Relaxed structures: Zr5Si3

The amount of Cr in Zr5Si3 was varied, by putting it in place of one Zr atom (8-fold site) in cells of 32 and 16 atoms. In each cell the atoms and the lattice relaxed.

Zr5Si3 (P63/mcm), relaxed in OFR2 (VASP):
{"group": "P6_3/mcm", "cell": {"a": 7.959, "c": 5.532}, "sites": [["Si", "6g", 0, 0.3888, 0.75], ["Zr", "4d", "1/3", "2/3", 0], ["Zr", "6g", 0, 0.254, 0.25]]}

Cr substituting for Zr (8-fold site) in Zr5Si3 (P63/mcm), 5% Cr, relaxed in r2SCAN (our DFT code):
{"group": "P312", "cell": {"a": 7.946, "c": 11.031}, "sites": [["Cr", "1c", "1/3", "2/3", 0], ["Si", "6l", 0.0013, 0.3895, 0.3734], ["Si", "6l", 0.0076, 0.3977, 0.885], ["Zr", "1d", "1/3", "2/3", 0.5], ["Zr", "1e", "2/3", "1/3", 0], ["Zr", "1f", "2/3", "1/3", 0.5], ["Zr", "2h", "1/3", "2/3", 0.2411], ["Zr", "2i", "2/3", "1/3", 0.2481], ["Zr", "6l", 0.2528, 0.0012, 0.1243], ["Zr", "6l", 0.2547, 0, 0.6262]]}

Cr substituting for Zr (8-fold site) in Zr5Si3 (P63/mcm), 5% Cr, relaxed in PBEsol (our DFT code):
{"group": "P312", "cell": {"a": 7.883, "c": 10.91}, "sites": [["Cr", "1c", "1/3", "2/3", 0], ["Si", "6l", 0.0011, 0.3904, 0.3734], ["Si", "6l", 0.0083, 0.3995, 0.8855], ["Zr", "1d", "1/3", "2/3", 0.5], ["Zr", "1e", "2/3", "1/3", 0], ["Zr", "1f", "2/3", "1/3", 0.5], ["Zr", "2h", "1/3", "2/3", 0.2417], ["Zr", "2i", "2/3", "1/3", 0.2479], ["Zr", "6l", 0.0002, 0.2537, 0.6263], ["Zr", "6l", 0.2515, 0.0016, 0.1247]]}

Cr substituting for Zr (8-fold site) in Zr5Si3 (P63/mcm), 5% Cr, relaxed in r2SCAN+SOC (our DFT code):
{"group": "P312", "cell": {"a": 7.946, "c": 11.032}, "sites": [["Cr", "1c", "1/3", "2/3", 0], ["Si", "6l", 0.0013, 0.3895, 0.3733], ["Si", "6l", 0.0076, 0.3977, 0.8851], ["Zr", "1d", "1/3", "2/3", 0.5], ["Zr", "1e", "2/3", "1/3", 0], ["Zr", "1f", "2/3", "1/3", 0.5], ["Zr", "2h", "1/3", "2/3", 0.2411], ["Zr", "2i", "2/3", "1/3", 0.2481], ["Zr", "6l", 0, 0.2546, 0.6262], ["Zr", "6l", 0.2528, 0.0012, 0.1243]]}

Cr substituting for Zr (8-fold site) in Zr5Si3 (P63/mcm), 5% Cr, relaxed in OFR2 (VASP):
{"group": "P312", "cell": {"a": 7.906, "c": 10.962}, "sites": [["Cr", "1c", "1/3", "2/3", 0], ["Si", "6l", 0.0013, 0.3899, 0.3735], ["Si", "6l", 0.008, 0.3984, 0.8852], ["Zr", "1d", "1/3", "2/3", 0.5], ["Zr", "1e", "2/3", "1/3", 0], ["Zr", "1f", "2/3", "1/3", 0.5], ["Zr", "2h", "1/3", "2/3", 0.2411], ["Zr", "2i", "2/3", "1/3", 0.2481], ["Zr", "6l", 0.2522, 0.0014, 0.1245], ["Zr", "6l", 0.254, 0, 0.6262]]}

Cr substituting for Zr (8-fold site) in Zr5Si3 (P63/mcm), 5% Cr, relaxed in HSE06 (our DFT code):
{"group": "P312", "cell": {"a": 7.918, "c": 11.004}, "sites": [["Cr", "1c", "1/3", "2/3", 0], ["Si", "6l", 0.0016, 0.3902, 0.3733], ["Si", "6l", 0.0064, 0.3965, 0.8837], ["Zr", "1d", "1/3", "2/3", 0.5], ["Zr", "1e", "2/3", "1/3", 0], ["Zr", "1f", "2/3", "1/3", 0.5], ["Zr", "2h", "1/3", "2/3", 0.2406], ["Zr", "2i", "2/3", "1/3", 0.2485], ["Zr", "6l", 0.2533, 0.0006, 0.124], ["Zr", "6l", 0.2544, 0.0003, 0.6259]]}

Cr substituting for Zr (8-fold site) in Zr5Si3 (P63/mcm), 10% Cr, relaxed in r2SCAN (our DFT code):
{"group": "P312", "cell": {"a": 7.903, "c": 5.443}, "sites": [["Cr", "1e", "2/3", "1/3", 0], ["Si", "6l", 0.3986, 0.0096, 0.2326], ["Zr", "1c", "1/3", "2/3", 0], ["Zr", "1d", "1/3", "2/3", 0.5], ["Zr", "1f", "2/3", "1/3", 0.5], ["Zr", "6l", 0.0015, 0.2534, 0.7481]]}

Cr substituting for Zr (8-fold site) in Zr5Si3 (P63/mcm), 10% Cr, relaxed in PBEsol (our DFT code):
{"group": "P312", "cell": {"a": 7.84, "c": 5.385}, "sites": [["Cr", "1a", 0, 0, 0], ["Si", "6l", 0.3231, 0.0567, 0.2315], ["Zr", "1b", 0, 0, 0.5], ["Zr", "1e", "2/3", "1/3", 0], ["Zr", "1f", "2/3", "1/3", 0.5], ["Zr", "6l", 0.0813, 0.4164, 0.7472]]}

Cr substituting for Zr (8-fold site) in Zr5Si3 (P63/mcm), 10% Cr, relaxed in LDA (Quantum ESPRESSO):
{"group": "P312", "cell": {"a": 7.787, "c": 5.345}, "sites": [["Cr", "1e", "2/3", "1/3", 0], ["Si", "6l", 0.4006, 0.0107, 0.2309], ["Zr", "1c", "1/3", "2/3", 0], ["Zr", "1d", "1/3", "2/3", 0.5], ["Zr", "1f", "2/3", "1/3", 0.5], ["Zr", "6l", 0.0018, 0.2516, 0.7469]]}

Cr substituting for Zr (8-fold site) in Zr5Si3 (P63/mcm), 10% Cr, relaxed in r2SCAN+SOC (our DFT code):
{"group": "P312", "cell": {"a": 7.903, "c": 5.444}, "sites": [["Cr", "1e", "2/3", "1/3", 0], ["Si", "6l", 0.3986, 0.0096, 0.2326], ["Zr", "1c", "1/3", "2/3", 0], ["Zr", "1d", "1/3", "2/3", 0.5], ["Zr", "1f", "2/3", "1/3", 0.5], ["Zr", "6l", 0.0015, 0.2533, 0.7481]]}

Cr substituting for Zr (8-fold site) in Zr5Si3 (P63/mcm), 10% Cr, relaxed in OFR2 (VASP):
{"group": "P312", "cell": {"a": 7.863, "c": 5.41}, "sites": [["Cr", "1a", 0, 0, 0], ["Si", "6l", 0.3232, 0.056, 0.2321], ["Zr", "1b", 0, 0, 0.5], ["Zr", "1e", "2/3", "1/3", 0], ["Zr", "1f", "2/3", "1/3", 0.5], ["Zr", "6l", 0.0806, 0.4157, 0.7477]]}

Cr substituting for Zr (8-fold site) in Zr5Si3 (P63/mcm), 10% Cr, relaxed in HSE06 (our DFT code):
{"group": "P312", "cell": {"a": 7.879, "c": 5.43}, "sites": [["Cr", "1e", "2/3", "1/3", 0], ["Si", "6l", 0.3972, 0.0084, 0.2353], ["Zr", "1c", "1/3", "2/3", 0], ["Zr", "1d", "1/3", "2/3", 0.5], ["Zr", "1f", "2/3", "1/3", 0.5], ["Zr", "6l", 0.0011, 0.254, 0.7489]]}
